Relaxed structures: Pt6CuSb

In Pt6CuSb, one Pt atom in 24 (next to 4 Cu and 8 Pt) was replaced by Co, Zn or Rh. All runs used one cell of 32 atoms, in which the atoms and the lattice relaxed.

Pt6CuSb (P4/mmm), relaxed in r2SCAN:
{"group": "P4/mmm", "cell": {"a": 3.944, "c": 7.969}, "sites": [["Cu", "1c", 0.5, 0.5, 0], ["Pt", "1a", 0, 0, 0], ["Pt", "1b", 0, 0, 0.5], ["Pt", "4i", 0, 0.5, 0.2374], ["Sb", "1d", 0.5, 0.5, 0.5]]}

Pt6CuSb (P4/mmm), relaxed in PBEsol:
{"group": "P4/mmm", "cell": {"a": 3.924, "c": 7.924}, "sites": [["Cu", "1c", 0.5, 0.5, 0], ["Pt", "1a", 0, 0, 0], ["Pt", "1b", 0, 0, 0.5], ["Pt", "4i", 0, 0.5, 0.2373], ["Sb", "1d", 0.5, 0.5, 0.5]]}

Co substituting for Pt (next to 4 Cu and 8 Pt) in Pt6CuSb (P4/mmm), 1 in 24, spin-polarized, relaxed in r2SCAN:
{"group": "I4/mmm", "cell": {"a": 7.877, "c": 15.9}, "sites": [["Co", "2a", 0, 0, 0], ["Cu", "8h", 0.2493, 0.2493, 0], ["Pt", "2b", 0, 0, 0.5], ["Pt", "4c", 0, 0.5, 0], ["Pt", "4d", 0, 0.5, 0.25], ["Pt", "4e", 0, 0, 0.2493], ["Pt", "16n", 0, 0.2468, 0.1161], ["Pt", "16n", 0, 0.2509, 0.3817], ["Sb", "8f", 0.25, 0.25, 0.25]]}

Co substituting for Pt (next to 4 Cu and 8 Pt) in Pt6CuSb (P4/mmm), 1 in 24, spin-polarized, relaxed in PBEsol:
{"group": "I4/mmm", "cell": {"a": 7.834, "c": 15.796}, "sites": [["Co", "2a", 0, 0, 0], ["Cu", "8h", 0.2492, 0.2492, 0], ["Pt", "2b", 0, 0, 0.5], ["Pt", "4c", 0, 0.5, 0], ["Pt", "4d", 0, 0.5, 0.25], ["Pt", "4e", 0, 0, 0.2494], ["Pt", "16n", 0, 0.2461, 0.1157], ["Pt", "16n", 0, 0.2511, 0.3816], ["Sb", "8f", 0.25, 0.25, 0.25]]}

Zn substituting for Pt (next to 4 Cu and 8 Pt) in Pt6CuSb (P4/mmm), 1 in 24, relaxed in r2SCAN:
{"group": "I4/mmm", "cell": {"a": 7.891, "c": 15.872}, "sites": [["Cu", "8h", 0.2493, 0.2493, 0.5], ["Pt", "2b", 0, 0, 0.5], ["Pt", "4c", 0, 0.5, 0], ["Pt", "4d", 0, 0.5, 0.25], ["Pt", "4e", 0, 0, 0.249], ["Pt", "16n", 0, 0.2476, 0.1166], ["Pt", "16n", 0, 0.2506, 0.3815], ["Sb", "8f", 0.25, 0.25, 0.25], ["Zn", "2a", 0, 0, 0]]}

Zn substituting for Pt (next to 4 Cu and 8 Pt) in Pt6CuSb (P4/mmm), 1 in 24, relaxed in PBEsol:
{"group": "I4/mmm", "cell": {"a": 7.855, "c": 15.767}, "sites": [["Cu", "8h", 0.2494, 0.2494, 0.5], ["Pt", "2b", 0, 0, 0.5], ["Pt", "4c", 0, 0.5, 0], ["Pt", "4d", 0, 0.5, 0.25], ["Pt", "4e", 0, 0, 0.249], ["Pt", "16n", 0, 0.2478, 0.1168], ["Pt", "16n", 0, 0.2505, 0.3815], ["Sb", "8f", 0.25, 0.25, 0.25], ["Zn", "2a", 0, 0, 0]]}

Rh substituting for Pt (next to 4 Cu and 8 Pt) in Pt6CuSb (P4/mmm), 1 in 24, relaxed in r2SCAN:
{"group": "I4/mmm", "cell": {"a": 7.868, "c": 15.982}, "sites": [["Cu", "8h", 0.2493, 0.2493, 0], ["Pt", "2b", 0, 0, 0.5], ["Pt", "4c", 0, 0.5, 0], ["Pt", "4d", 0, 0.5, 0.25], ["Pt", "4e", 0, 0, 0.25], ["Pt", "16n", 0, 0.2485, 0.1175], ["Pt", "16n", 0, 0.2505, 0.3815], ["Rh", "2a", 0, 0, 0], ["Sb", "8f", 0.25, 0.25, 0.25]]}

Rh substituting for Pt (next to 4 Cu and 8 Pt) in Pt6CuSb (P4/mmm), 1 in 24, relaxed in PBEsol:
{"group": "I4/mmm", "cell": {"a": 7.828, "c": 15.886}, "sites": [["Cu", "8h", 0.2491, 0.2491, 0], ["Pt", "2b", 0, 0, 0.5], ["Pt", "4c", 0, 0.5, 0], ["Pt", "4d", 0, 0.5, 0.25], ["Pt", "4e", 0, 0, 0.2501], ["Pt", "16n", 0, 0.2486, 0.1177], ["Pt", "16n", 0, 0.2504, 0.3816], ["Rh", "2a", 0, 0, 0], ["Sb", "8f", 0.25, 0.25, 0.25]]}
